In2Ga2AsSb3 (Amm2)

The starting structure is that of InGaSb2 (P-4m2), with 1/4 of the Sb replaced by As in one ordered arrangement.

Method
Structure relaxed by PBEsol in the program VASP. Relaxed separately: the machine-learned potential MACE-MPA-0 and LAK (VASP).

Computing times, on virtual CPUs of a shared server
Method | k-points | One run
PBEsol (VASP) | 6×3×3 | not given
LAK (VASP) | 6×3×3 | not given
HSE06 (PySCF) | 3×2×2 | 1.8 h on 1 CPU
MACE-MPA-0 | n/a | under 1 s on 1 CPU
One run is the wall time to compute the 8-atom cell from scratch, at fixed geometry with those k-points, plus any analysis of its bands, orbitals and charges, which differs between methods.

Structure
The crystal is orthorhombic (Amm2). Its primitive cell in POSCAR format:
In2Ga2AsSb3
1.0
4.373 0 0
0 4.4019 6.2273
0 -4.4019 6.2273
Ga As In Sb
2 1 2 3
Direct
0 0.9998 0.9998
0 0.5075 0.5075
0.5 0.6155 0.6155
0.5 0.9842 0.506
0.5 0.506 0.9842
0.5 0.1184 0.1184
0 0.1342 0.6344
0 0.6344 0.1342

In has 1 As at 2.65 and 3 Sb at 2.79 Å.

Stability
At 0 K, PBEsol finds no imaginary vibration at the zone centre, though local-orbital PBE+D3(BJ) in the program CP2K finds it unstable, with imaginary vibration at the zone centre (down to 94i cm⁻¹).

Properties
Property | PBEsol | MACE-MPA-0 | LAK
Formation energy (eV/atom) | −0.096 | −0.153 | −0.305
Volume per atom (Å³) | 29.97 | 31.38 | 32.26
Bulk modulus (GPa) | 49 | 45 | n/a

It has no band gap in PBEsol.